Computed properties of Ta2WSnS8 (P3m1)

Ta2WSnS8 was derived from Ta2WMoSe8 (P3m1; itself made from WSe2 by substitution) by replacing Mo by Sn, then replacing Se by S.

Our DFT code relaxed the cell in r2SCAN+rVV10, with our DFT code's soft PAW datasets, plane waves to 500 eV, Gaussian smearing of 0.1 eV. That geometry also served for the hybrid HSE06 (our DFT code). A copy was also relaxed with rVV10 (our DFT code).

Computing times, on virtual CPUs of a shared AMD EPYC server
Method | k-points | One run
r2SCAN+rVV10 (our DFT code) | 11×11×1 | 50 s on 1 CPU
rVV10 (our DFT code) | 11×11×1 | 32 s on 1 CPU
HSE06 (our DFT code) | 10×10×1 | 86 s on 4 CPUs
One run is the wall time to compute the 12-atom cell from scratch, at fixed geometry with those k-points, plus any analysis of its bands, orbitals and charges, which differs between methods.

The formation energy's elemental references include the S8 molecule. HSE06 tends to make a metal's bands too wide and its moments too large, so a GGA is often nearer to measurement. The density of states is a broadened average over interpolated bands, and can be 20% or more from the value at the Fermi level itself.

Property | Method and value
Formation energy (eV/atom) | r2SCAN+rVV10 gives −0.901, rVV10 gives −0.798
Volume per atom (Å³) | r2SCAN+rVV10 gives 19.94, rVV10 gives 20.44
Density of states within 0.4 eV of E_F (states/eV per atom) | r2SCAN+rVV10 gives 0.35, HSE06 gives 0.30, rVV10 gives 0.39
Highest phonon at Γ (cm⁻¹) | r2SCAN+rVV10 gives 414, rVV10 gives 390

It has no band gap in r2SCAN+rVV10, and the states at the Fermi level are mainly Ta d and S p. It has none in HSE06 either. Local-orbital LDA in the program SIESTA disagrees on the volume per atom, giving 18.45 Å³.

At 0 K, r2SCAN+rVV10 finds a vibration that is very soft or unstable.

The crystal is trigonal (P3m1). Its primitive cell in POSCAR format:
Ta2WSnS8
1.0
3.3456 0 0
-1.6728 2.8974 0
0 0 24.6825
S Sn Ta W
8 1 2 1
Direct
0.3333 0.6667 0.438
0.6667 0.3333 0.1908
0.3333 0.6667 0.3127
0.6667 0.3333 0.0583
0.3333 0.6667 0.9353
0.6667 0.3333 0.6884
0.3333 0.6667 0.8133
0.6667 0.3333 0.5632
0.3333 0.6667 0.1247
0.6667 0.3333 0.3753
0.3333 0.6667 0.6256
0.6667 0.3333 0.8743